Relaxed structures: Sn4Si4C5Ge3

The amount of P in Sn4Si4C5Ge3 was varied, by putting it in place of one C atom (next to 3 Si) in cells of 32 and 16 atoms. In each cell the atoms and the lattice relaxed.

P substituting for C (next to 3 Si) in Sn4Si4C5Ge3 (Pm), 10% P, relaxed in r2SCAN:
32
Lattice="0 -7.1861 0 6.4876 3.593 0.04 0.0752 3.593 12.1455" pbc="T T T"
Ge 1.195 -3.593 2.442
Ge 4.208 -1.79 2.352
Ge 4.208 1.79 2.352
Ge 0.957 0 2.572
Si 5.457 0 3.073
Si 5.229 3.593 3.356
Si 2.165 -1.76 3.482
Si 2.165 1.76 3.482
C 4.888 3.593 5.172
P 5.332 0 5.336
C 2.354 -1.799 5.375
C 2.354 1.799 5.375
Si 4.157 -2.032 5.83
Si 4.157 2.032 5.83
Sn 1.2 0 6.244
Sn 1.369 -3.593 6.253
Ge 4.258 -1.864 8.167
Ge 4.258 1.864 8.167
C 1.371 -3.593 8.531
C 1.471 0 8.619
Sn 5.72 0 9.117
Si 2.145 -1.785 9.224
Si 2.145 1.785 9.224
Sn 5.819 3.593 9.192
C 2.218 -1.821 11.12
C 2.218 1.821 11.12
C 5.527 0 11.291
C 5.559 3.593 11.352
Sn 4.373 1.8 11.896
Sn 4.373 5.386 11.896
Sn 1.219 0 11.953
Sn 1.161 3.593 12.008

P substituting for C (next to 3 Si) in Sn4Si4C5Ge3 (Pm), 10% P, relaxed in PBEsol:
32
Lattice="0 -7.1424 0 6.4752 3.5712 0.0302 0.0568 3.5712 12.1256" pbc="T T T"
Ge 4.19 -1.767 2.337
Ge 4.19 1.767 2.337
Ge 1.216 -3.571 2.43
Ge 0.937 0 2.544
Si 5.471 0 3.071
Si 5.213 3.571 3.344
Si 2.164 -1.734 3.488
Si 2.164 1.734 3.488
C 4.921 3.571 5.171
P 5.325 0 5.334
C 2.342 -1.782 5.374
C 2.342 1.782 5.374
Si 4.151 -2.015 5.809
Si 4.151 2.015 5.809
Sn 1.176 0 6.23
Sn 1.368 -3.571 6.253
Ge 4.219 -1.87 8.143
Ge 4.219 1.87 8.143
C 1.351 -3.571 8.521
C 1.457 0 8.59
Sn 5.689 0 9.088
Si 2.107 -1.784 9.201
Si 2.107 1.784 9.201
Sn 5.806 3.571 9.181
C 2.189 -1.81 11.097
C 2.189 1.81 11.097
C 5.495 0 11.26
C 5.529 3.571 11.333
Sn 1.197 0 11.931
Sn 4.338 1.788 11.859
Sn 4.338 5.354 11.859
Sn 1.134 3.571 11.977

P substituting for C (next to 3 Si) in Sn4Si4C5Ge3 (Pm), 20% P, relaxed in r2SCAN:
16
Lattice="0 -3.7021 0 -6.4864 0 0.0004 0.0011 0 -12.146" pbc="T T T"
Ge -2.278 -1.851 -9.823
Ge -5.354 0 -9.687
Si -1.109 0 -9.086
Si -4.33 -1.851 -8.698
C -4.194 -1.851 -6.793
P -1.224 0 -6.832
Si -2.421 -1.851 -6.229
Sn -5.135 0 -5.867
Ge -2.328 -1.851 -3.917
C -5.184 0 -3.589
Sn -0.849 0 -3.049
Si -4.476 -1.851 -2.945
C -4.376 -1.851 -1.047
C -1.049 0 -0.86
Sn -2.197 -1.851 -0.306
Sn -5.38 0 -0.219

P substituting for C (next to 3 Si) in Sn4Si4C5Ge3 (Pm), 20% P, relaxed in PBEsol:
16
Lattice="0 -3.6667 0 -6.4992 0 0.0079 0.0152 0 -12.1164" pbc="T T T"
Ge -2.283 -1.833 -9.797
Ge -5.356 0 -9.67
Si -1.091 0 -9.056
Si -4.332 -1.833 -8.668
C -4.198 -1.833 -6.769
P -1.185 0 -6.796
Si -2.416 -1.833 -6.224
Sn -5.119 0 -5.842
Ge -2.36 -1.833 -3.909
C -5.181 0 -3.577
Sn -0.825 0 -3.035
Si -4.505 -1.833 -2.931
C -4.391 -1.833 -1.038
C -1.048 0 -0.857
Sn -2.209 -1.833 -0.312
Sn -5.396 0 -0.212
